Computed properties of BaTa3O8 (P21/m)

This crystal was modelled from BaV3O8 (P21/m) by replacing V by Ta.

We optimised the atoms and lattice with plane-wave PBEsol in VASP, keeping the symmetry.

Computing times, on virtual CPUs of a shared Intel Xeon server
Method | k-points | One run
PBEsol (VASP) | 5×6×4 | 4.3 min on 8 CPUs
r2SCAN (VASP) | 5×6×4 | 4.2 min on 16 CPUs
HSE06 (VASP) | 3×4×3 | 1.7 h on 16 CPUs
One run is the wall time to compute the 24-atom cell from scratch, at fixed geometry with those k-points, plus any analysis of its bands, orbitals and charges, which differs between methods.

A machine-learned potential finds that this structure, once disturbed, distorts and gains at least 56 meV per atom. The density of states is a broadened average over interpolated bands, and can be 20% or more from the value at the Fermi level itself. A review of the runs doubts the band gap from PBEsol (VASP), r2SCAN (VASP) and HSE06 (VASP), as a missing or small moment may come from starting with too little spin, or none.

data_BaTa3O8
_symmetry_space_group_name_H-M 'P21/m'
_symmetry_Int_Tables_number 11
_cell_length_a 8.036
_cell_length_b 5.866
_cell_length_c 8.208
_cell_angle_alpha 90
_cell_angle_beta 110.97
_cell_angle_gamma 90
loop_
_atom_site_label
_atom_site_fract_x
_atom_site_fract_y
_atom_site_fract_z
O1 0.0787 0.25 0.1313
O2 0.0307 0.25 0.5556
O3 0.1949 0.75 0.2118
O4 0.4675 0.75 0.1222
O5 0.2315 0.006 0.8609
O6 0.6714 0.0041 0.4333
Ta1 0.8365 0.25 0.0364
Ta2 0.1948 0.75 0.4393
Ta3 0.2925 0.25 0.7238
Ba1 0.4105 0.25 0.1733

Method | Formation energy (eV/atom) | Volume per atom (Å³) | Density of states within 0.4 eV of E_F (states/eV per atom)
PBEsol | −2.816 | 15.06 | 0.25

It has no band gap in PBEsol, and the states at the Fermi level are mainly Ta d. The machine-learned potential SevenNet-0 has no result, as it relaxes the crystal to another structure.